Computed properties of Yb3Ag2HgGe3 (Ima2)

This crystal was modelled from YbAgGe (P-62m) by replacing 33.3% of the Ag by Hg in an ordered pattern, then rearranging the Hg and Ag atoms into a pattern of space group Ima2.

We optimised the atoms and lattice with plane-wave r2SCAN in our DFT code, keeping the symmetry. We then ran the hybrid HSE06 (our DFT code) on the result. For comparison we relaxed it with PBEsol (our DFT code).

Computing times, on virtual CPUs of a shared AMD EPYC server
Method | k-points | One run
r2SCAN (our DFT code) | 6×6×6 | 2.5 min on 16 CPUs
r2SCAN (VASP) | 6×6×6 | not given
PBEsol (our DFT code) | 6×6×6 | 4.2 min on 4 CPUs
MS-PBEl (VASP) | 6×6×6 | not given
HSE06 (our DFT code) | 6×6×6 | 14 min on 16 CPUs
One run is the wall time to compute the 18-atom cell from scratch, at fixed geometry with those k-points, plus any analysis of its bands, orbitals and charges, which differs between methods.

HSE06 tends to make a metal's bands too wide and its moments too large, so a GGA is often nearer to measurement. The density of states is a broadened average over interpolated bands, and can be 20% or more from the value at the Fermi level itself. The k-mesh alone can make changes of about 3% in the density of states, so its trend here is hardly resolved. A review of the runs doubts the density of states from r2SCAN (our DFT code) and PBEsol (our DFT code), as the average over energy may be far from the value at the Fermi level itself, and can even change the other way.

Property | Method and value
Formation energy (eV/atom) | r2SCAN gives −0.574, PBEsol gives −0.571
Volume per atom (Å³) | r2SCAN gives 21.12, PBEsol gives 20.41
Density of states within 0.4 eV of E_F (states/eV per atom) | r2SCAN gives 4.43, HSE06 gives 0.55, PBEsol gives 4.37

It has no band gap in r2SCAN. It has none in HSE06 either. In VASP, r2SCAN gives a density of states within 0.4 eV of E_F of 0.48 states/eV per atom.

At 0 K, the machine-learned potential SevenNet-l3i5 finds no imaginary vibration at the zone centre. In r2SCAN another ordering, of space group Amm2, lies 4 meV/atom lower.

Orthorhombic, Ima2 (No. 46), with a = 8.538 Å, b = 12.458 Å, c = 7.148 Å
Ge 4a (0, 0, 0.005), 4b (1/4, 0.6628, 0.019), 4b (1/4, 0.3336, 0.008)
Ag 4b (1/4, 0.4950, 0.259), 4b (1/4, 0.1261, 0.132)
Hg 4b (3/4, 0.1255, 0.137)
Yb 4a (0, 0, 0.431), 8c (0.004, 0.2899, 0.301)